Relaxed structures: CO2

The amount of Sb in CO2 was varied, by putting it in place of one C atom in cells of 24 and 12 atoms. In each cell the atoms and the lattice relaxed.

Sb substituting for C in CO2 (P41212), 12.5% Sb, spin-polarized, relaxed in r2SCAN (VASP):
{"group": "C2", "cell": {"a": 13.425, "b": 5.895, "c": 6.018, "beta": 114.39}, "sites": [["C", "2b", 0, 0.4473, 0.5], ["C", "4c", 0.131, 0.7187, 0.8118], ["C", "4c", 0.1476, 0.2689, 0.3873], ["C", "4c", 0.2482, 0.0506, 0.7668], ["O", "4c", 0.0291, 0.3031, 0.3463], ["O", "4c", 0.0517, 0.7634, 0.8789], ["O", "4c", 0.0951, 0.5693, 0.6134], ["O", "4c", 0.1488, 0.0762, 0.2747], ["O", "4c", 0.1568, 0.9166, 0.6975], ["O", "4c", 0.1606, 0.4643, 0.2575], ["O", "4c", 0.2172, 0.2587, 0.6281], ["O", "4c", 0.2273, 0.624, 0.9914], ["Sb", "2a", 0, 0.025, 0]]}

Sb substituting for C in CO2 (P41212), 12.5% Sb, spin-polarized, relaxed in PBEsol (Quantum ESPRESSO):
{"group": "C2", "cell": {"a": 13.476, "b": 5.901, "c": 6.001, "beta": 114.2}, "sites": [["C", "2b", 0, 0.4475, 0.5], ["C", "4c", 0.1312, 0.7178, 0.8128], ["C", "4c", 0.1485, 0.2699, 0.3882], ["C", "4c", 0.248, 0.0498, 0.7672], ["O", "4c", 0.0293, 0.3035, 0.3455], ["O", "4c", 0.0528, 0.7613, 0.8824], ["O", "4c", 0.0947, 0.5692, 0.6123], ["O", "4c", 0.1501, 0.0783, 0.2752], ["O", "4c", 0.1571, 0.9156, 0.6978], ["O", "4c", 0.1615, 0.4662, 0.261], ["O", "4c", 0.2165, 0.2595, 0.6298], ["O", "4c", 0.227, 0.6212, 0.9901], ["Sb", "2a", 0, 0.0278, 0]]}

Sb substituting for C in CO2 (P41212), 25% Sb, spin-polarized, relaxed in r2SCAN (VASP):
12
Lattice="-4.2138 0.1516 -0.1649 0.1516 -4.2138 0.1649 0.2319 -0.2319 6.7189" pbc="T T T"
C -1.268 -1.268 0
O -1.16 -2.67 0.322
O -1.015 -0.537 1.136
C -0.637 -3.287 1.433
O -3.534 -2.897 1.408
O -1.202 -2.996 2.689
Sb -3.054 -3.285 3.359
O -2.764 -1.433 4.03
O -2.665 -3.766 5.311
C -3.055 -0.869 5.286
O -0.305 -1.247 5.583
O -2.439 -1.392 6.397

Sb substituting for C in CO2 (P41212), 25% Sb, spin-polarized, relaxed in PBEsol (Quantum ESPRESSO):
12
Lattice="-4.2172 0.1083 -0.1607 0.1083 -4.2172 0.1607 0.2228 -0.2228 6.7312" pbc="T T T"
C -1.283 -1.283 0
O -1.192 -2.688 0.321
O -1.032 -0.553 1.136
C -0.657 -3.313 1.422
O -3.555 -2.988 1.373
O -1.197 -3.003 2.69
Sb -3.08 -3.303 3.366
O -2.78 -1.42 4.041
C -3.091 -0.88 5.309
O -2.765 -3.778 5.358
O -0.33 -1.254 5.595
O -2.465 -1.415 6.41
